Relaxed structures: CoAgSn2

Films of CoAgSn2 with (010) faces were cut to different thicknesses. Each has the bulk's composition, and bare surfaces. Indices refer to the conventional cell of the ordered crystal (Pmn21). The in-plane lattice was held at the bulk's, and all atoms relaxed.

The (010) surface of CoAgSn2 (Pmn21), 6.9 Å film, relaxed in PBE:
8
Lattice="6.993 0 0 0 3.3367 0 0 0 19.5753" pbc="T T F"
Sn 6.146 0 6.528
Ag 1.284 0 8.389
Co 6.001 1.668 8.556
Sn 4.052 0 8.902
Sn 0.555 1.668 10.673
Co 2.505 0 11.019
Ag 4.78 1.668 11.186
Sn 2.649 1.668 13.047

The (010) surface of CoAgSn2 (Pmn21), 13.8 Å film, relaxed in PBE:
16
Lattice="6.993 0 0 0 3.3367 0 0 0 26.4589" pbc="T T F"
Sn 6.088 0 6.508
Ag 1.298 0 8.293
Co 5.974 1.668 8.543
Sn 4.058 0 8.983
Sn 0.622 1.668 10.534
Co 2.51 0 11.099
Ag 4.843 1.668 11.31
Sn 2.58 1.668 13.09
Sn 6.076 0 13.369
Ag 1.346 0 15.149
Co 6.007 1.668 15.36
Sn 4.118 0 15.925
Sn 0.562 1.668 17.476
Co 2.477 0 17.915
Ag 4.795 1.668 18.166
Sn 2.592 1.668 19.951

The (010) surface of CoAgSn2 (Pmn21), 20.7 Å film, relaxed in PBE:
24
Lattice="6.993 0 0 0 3.3367 0 0 0 33.3424" pbc="T T F"
Sn 6.094 0 6.507
Ag 1.299 0 8.287
Co 5.972 1.668 8.547
Sn 4.05 0 8.969
Sn 0.627 1.668 10.532
Co 2.513 0 11.106
Ag 4.848 1.668 11.29
Sn 2.603 1.668 13.087
Sn 6.046 0 13.372
Ag 1.345 0 15.097
Co 5.964 1.668 15.37
Sn 4.093 0 15.96
Sn 0.597 1.668 17.382
Co 2.468 0 17.973
Ag 4.842 1.668 18.245
Sn 2.55 1.668 19.971
Sn 6.099 0 20.255
Ag 1.352 0 22.052
Co 6.01 1.668 22.236
Sn 4.123 0 22.81
Sn 0.553 1.668 24.374
Co 2.476 0 24.796
Ag 4.796 1.668 25.056
Sn 2.597 1.668 26.836
